Relaxed structures: TaNbN2

Biaxial strain was applied to TaNbN2 in the (001) plane. Positive strain is tensile. Indices refer to the conventional cell of the ordered crystal (Imm2). On the hexagonal axes of the simpler crystal in which Nb and Ta aren't told apart, (001) is of the type {10-10}. The atoms and the rest of the lattice relaxed, so that the only stress is the imposed one.

TaNbN2 (Imm2), +0.8% biaxial strain in the (001) plane, relaxed in PBEsol (VASP):
{"group": "Imm2", "cell": {"a": 2.953, "b": 5.776, "c": 5.051}, "sites": [["N", "4d", 0, 0.251, 0.3336], ["Nb", "2b", 0, 0.5, 0.999], ["Ta", "2a", 0, 0, 0.0006]]}

TaNbN2 (Imm2), +1.6% biaxial strain in the (001) plane, relaxed in PBEsol (VASP):
{"group": "Imm2", "cell": {"a": 2.977, "b": 5.822, "c": 5.029}, "sites": [["N", "4d", 0, 0.251, 0.3337], ["Nb", "2b", 0, 0.5, 0.9989], ["Ta", "2a", 0, 0, 0.0004]]}

TaNbN2 (Imm2), +2.4% biaxial strain in the (001) plane, relaxed in PBEsol (VASP):
{"group": "Imm2", "cell": {"a": 3.0, "b": 5.868, "c": 5.009}, "sites": [["N", "4d", 0, 0.251, 0.3337], ["Nb", "2b", 0, 0.5, 0.9989], ["Ta", "2a", 0, 0, 0.0004]]}

TaNbN2 (Imm2), +2.4% biaxial strain in the (001) plane, other dimensions held, relaxed in PBEsol (VASP):
{"group": "Imm2", "cell": {"a": 3.0, "b": 5.868, "c": 5.074}, "sites": [["N", "4d", 0, 0.2511, 0.3335], ["Nb", "2b", 0, 0.5, 0.999], ["Ta", "2a", 0, 0, 0.0006]]}
